Relaxed structures: SnGe3O8

In SnGe3O8, one Ge atom in 9 (site 2 of 2) was replaced by V or Fe. All runs used one cell of 36 atoms, in which the atoms and the lattice relaxed.

SnGe3O8 (C2/m), relaxed in HSE06:
{"group": "C2/m", "cell": {"a": 8.942, "b": 5.904, "c": 4.509, "beta": 90.81}, "sites": [["Ge", "2a", 0, 0, 0], ["Ge", "4f", 0.25, 0.25, 0.5], ["O", "4i", 0.1525, 0.5, 0.6667], ["O", "4i", 0.1567, 0, 0.7026], ["O", "8j", 0.1009, 0.2333, 0.1983], ["Sn", "2b", 0, 0.5, 0]]}

V substituting for Ge (site 2 of 2) in SnGe3O8 (C2/m), 1 in 9, spin-polarized, relaxed in HSE06:
36
Lattice="-4.4461 -2.9601 4.4779 4.5066 -2.9599 4.5384 0.0304 5.9201 4.5083" pbc="T T T"
V 0 0 0
Ge -2.223 -1.48 2.239
Ge 2.253 -1.48 2.269
O -1.378 0.006 3.158
O 0.926 -1.382 3.613
O 0.925 1.379 3.612
Sn 0.03 -2.96 4.508
Ge 0.024 0 4.501
Sn 0.025 2.955 4.505
O 3.6 -1.555 5.442
O -0.866 -1.385 5.395
O -0.865 1.378 5.398
O -0.877 4.519 5.414
O -3.035 -2.961 5.825
O 1.432 0.006 5.855
O 1.414 -2.953 6.009
O -3.056 -0.01 5.982
O 1.407 2.963 6.015
Ge -2.189 1.474 6.748
Ge -2.18 -1.476 6.758
Ge 2.28 -1.474 6.777
Ge 2.271 1.476 6.767
O -1.316 -2.963 7.51
O 3.147 0.01 7.542
O -1.323 2.953 7.516
O -1.341 -0.006 7.67
O 3.126 2.961 7.7
O 0.968 -4.518 8.111
O 0.956 -1.378 8.126
O 0.957 1.385 8.129
O -3.509 1.555 8.082
Sn 0.066 -2.955 9.02
Ge 0.067 0 9.023
O -0.834 -1.378 9.913
O -0.835 1.382 9.912
O 1.469 -0.006 10.366

V substituting for Ge (site 2 of 2) in SnGe3O8 (C2/m), 1 in 9, spin-polarized, relaxed in PBEsol:
36
Lattice="-4.4601 -2.982 4.5 4.5205 -2.9818 4.5604 0.0304 5.9637 4.5301" pbc="T T T"
V 0 0 0
Ge -2.23 -1.491 2.25
Ge 2.26 -1.491 2.28
O -1.386 0.006 3.177
O 0.931 -1.392 3.634
O 0.928 1.387 3.632
Sn 0.03 -2.982 4.53
Ge 0.023 0 4.524
Sn 0.023 2.979 4.525
O -0.874 -1.396 5.419
O -0.87 1.388 5.422
O -0.878 4.564 5.435
O 3.613 -1.579 5.464
O -3.045 -2.984 5.855
O 1.438 0.007 5.882
O 1.409 -2.975 6.046
O -3.075 -0.012 6.021
O 1.402 2.987 6.048
Ge -2.188 -1.491 6.791
Ge 2.287 -1.484 6.809
Ge -2.196 1.484 6.781
Ge 2.279 1.491 6.799
O -1.311 -2.987 7.542
O -1.319 2.974 7.544
O 3.166 0.012 7.569
O -1.347 -0.007 7.709
O 3.136 2.983 7.736
O -3.523 1.579 8.127
O 0.968 -4.564 8.156
O 0.961 -1.388 8.168
O 0.964 1.396 8.172
Sn 0.067 -2.979 9.065
Ge 0.068 0 9.066
O -0.837 -1.387 9.959
O -0.84 1.392 9.956
O 1.477 -0.006 10.414

V substituting for Ge (site 2 of 2) in SnGe3O8 (C2/m), 1 in 9, spin-polarized, relaxed in r2SCAN:
36
Lattice="-4.4493 -2.9701 4.4832 4.511 -2.9699 4.545 0.0311 5.94 4.5141" pbc="T T T"
V 0 0 0
Ge -2.225 -1.485 2.242
Ge 2.256 -1.485 2.273
O -1.377 0.007 3.165
O 0.928 -1.386 3.616
O 0.928 1.381 3.615
Sn 0.031 -2.97 4.514
Ge 0.024 0 4.507
Sn 0.024 2.965 4.508
O -0.868 -1.389 5.403
O -0.867 1.382 5.405
O -0.88 4.532 5.423
O 3.6 -1.559 5.453
O -3.034 -2.971 5.832
O 1.431 0.007 5.86
O 1.414 -2.962 6.018
O -3.059 -0.012 5.992
O 1.404 2.974 6.022
Ge -2.179 -1.482 6.768
Ge 2.282 -1.478 6.787
Ge -2.189 1.478 6.755
Ge 2.271 1.482 6.774
O -1.312 -2.974 7.52
O -1.321 2.962 7.524
O 3.152 0.012 7.55
O -1.338 -0.007 7.683
O 3.127 2.971 7.71
O 0.973 -4.532 8.119
O 0.96 -1.382 8.137
O 0.961 1.389 8.139
O -3.507 1.559 8.089
Sn 0.068 -2.965 9.034
Ge 0.069 0 9.036
O -0.835 -1.381 9.927
O -0.835 1.386 9.926
O 1.47 -0.007 10.377

Fe substituting for Ge (site 2 of 2) in SnGe3O8 (C2/m), 1 in 9, spin-polarized, relaxed in HSE06:
36
Lattice="-4.4649 -2.9354 4.4915 4.5527 -2.9353 4.5789 0.044 5.8721 4.5361" pbc="T T T"
Fe 0 0 0
Ge -2.232 -1.468 2.246
Ge 2.276 -1.468 2.289
O -1.406 -0.007 3.182
O 0.925 -1.367 3.643
O 0.935 1.365 3.642
Sn 0.044 -2.935 4.535
Ge 0.048 -0.004 4.538
Sn 0.034 2.94 4.508
O -0.836 -1.365 5.445
O -0.856 1.37 5.418
O -0.853 4.526 5.416
O 3.665 -1.595 5.488
O -2.949 -2.937 5.907
O 1.483 -0.003 5.893
O -3.066 -0.007 6.025
O 1.407 2.949 6.005
O 1.434 -2.939 6.064
Ge -2.163 -1.489 6.806
Ge 2.306 -1.469 6.841
Ge -2.174 1.47 6.765
Ge 2.295 1.49 6.801
O -1.302 2.94 7.542
O -1.275 -2.948 7.602
O 3.197 0.008 7.581
O -1.351 0.004 7.713
O 3.081 2.938 7.699
O -3.533 1.597 8.118
O 0.985 -4.525 8.19
O 0.988 -1.369 8.188
O 0.968 1.367 8.161
Sn 0.098 -2.938 9.098
Ge 0.084 0.005 9.069
O -0.803 -1.363 9.964
O -0.793 1.368 9.964
O 1.538 0.009 10.424

Fe substituting for Ge (site 2 of 2) in SnGe3O8 (C2/m), 1 in 9, spin-polarized, relaxed in PBEsol (doubtful):
36
Lattice="-4.4392 -2.9774 4.4854 4.5029 -2.9778 4.5489 0.0315 5.9553 4.5173" pbc="T T T"
Fe 0 0 0
Ge -2.22 -1.489 2.243
Ge 2.251 -1.489 2.274
O -1.389 0 3.178
O 0.93 -1.387 3.627
O 0.922 1.393 3.626
Sn 0.032 -2.978 4.517
Ge 0.03 0.006 4.52
Sn 0.034 2.991 4.527
O 3.611 -1.607 5.43
O -0.87 -1.388 5.405
O -0.858 1.393 5.416
O -0.856 4.586 5.407
O -3.053 -2.976 5.814
O 1.452 -0.002 5.86
O 1.392 -2.981 6.042
O -3.077 0.007 6.007
O 1.415 2.973 6.055
Ge -2.2 -1.478 6.754
Ge 2.289 -1.496 6.786
Ge -2.194 1.496 6.765
Ge 2.296 1.478 6.798
O -1.32 -2.973 7.497
O 3.172 -0.007 7.545
O -1.297 2.981 7.509
O -1.357 0.002 7.691
O 3.148 2.976 7.738
O 0.951 -4.586 8.144
O 0.953 -1.393 8.135
O 0.965 1.388 8.146
O -3.516 1.607 8.122
Sn 0.061 -2.991 9.025
Ge 0.066 -0.005 9.032
O -0.827 -1.393 9.926
O -0.835 1.387 9.925
O 1.484 0.001 10.373

Fe substituting for Ge (site 2 of 2) in SnGe3O8 (C2/m), 1 in 9, spin-polarized, relaxed in r2SCAN:
36
Lattice="-4.4666 -2.945 4.4945 4.5555 -2.9444 4.5834 0.045 5.8909 4.5399" pbc="T T T"
Fe 0 0 0
Ge -2.233 -1.472 2.247
Ge 2.278 -1.472 2.292
O -1.405 -0.007 3.189
O 0.927 -1.37 3.644
O 0.937 1.369 3.644
Sn 0.044 -2.945 4.539
Ge 0.048 -0.003 4.541
Sn 0.034 2.951 4.512
O -0.857 1.373 5.424
O -0.857 4.54 5.426
O 3.663 -1.6 5.498
O -0.837 -1.369 5.452
O -2.949 -2.947 5.908
O 1.483 -0.002 5.895
O -3.068 -0.009 6.031
O 1.406 2.961 6.01
O 1.433 -2.948 6.07
Ge -2.164 -1.495 6.811
Ge 2.307 -1.472 6.846
Ge -2.173 1.474 6.771
Ge 2.298 1.497 6.807
O -1.299 2.949 7.548
O -1.272 -2.959 7.608
O 3.202 0.011 7.587
O -1.349 0.004 7.723
O 3.083 2.948 7.71
O -3.529 1.601 8.12
O 0.991 -4.538 8.192
O 0.991 -1.372 8.194
O 0.971 1.37 8.166
Sn 0.1 -2.95 9.106
Ge 0.086 0.005 9.077
O -0.803 -1.367 9.974
O -0.793 1.372 9.974
O 1.539 0.008 10.428
